Computed properties of Au2CuSn3 (P63/mmc)

The starting structure is that of AuSn (P6_3/mmc), with 1/3 of the Au replaced by Cu in one ordered arrangement.

Method
The geometry is from r2SCAN (VASP, 500 eV cutoff) under symmetry constraints. Values from PBEsol (VASP) and the machine-learned potential PET-MAD-S 1.6 follow a separate relaxation.

Computing times, on virtual CPUs of a shared server
Method | k-points | One run
r2SCAN (VASP) | 8×8×2 | not given
r2SCAN (GPAW) | 8×8×2 | 8.8 min on 8 CPUs
PBEsol (VASP) | 8×8×2 | not given
PET-MAD-S 1.6 | n/a | under 1 s on 1 CPU
One run is the wall time to compute the 12-atom cell from scratch, at fixed geometry with those k-points, plus any analysis of its bands, orbitals and charges, which differs between methods.

The density of states is a broadened average over interpolated bands, and can be 20% or more from the value at the Fermi level itself. The k-mesh alone can make changes of about 3% in the density of states, so its trend here is hardly resolved.

Properties
Property | r2SCAN | PBEsol | PET-MAD-S 1.6
Formation energy (eV/atom) | −0.108 | −0.183 | −0.087
Volume per atom (Å³) | 21.47 | 21.05 | 21.48
Bulk modulus (GPa) | n/a | n/a | 81
Density of states within 0.4 eV of E_F (states/eV per atom) | 0.33 | 0.34 | n/a

It has no band gap in r2SCAN.

Stability
At 0 K, PET-MAD-S 1.6 finds no imaginary vibration in a supercell of 48 atoms.

Structure
The crystal is hexagonal, P63/mmc (No. 194), with a = 4.290 Å, c = 16.165 Å. Its sites are Cu 2a (0, 0, 0); Sn 2d (2/3, 1/3, 1/4), 4f (1/3, 2/3, 0.0741); Au 4e (0, 0, 0.1614).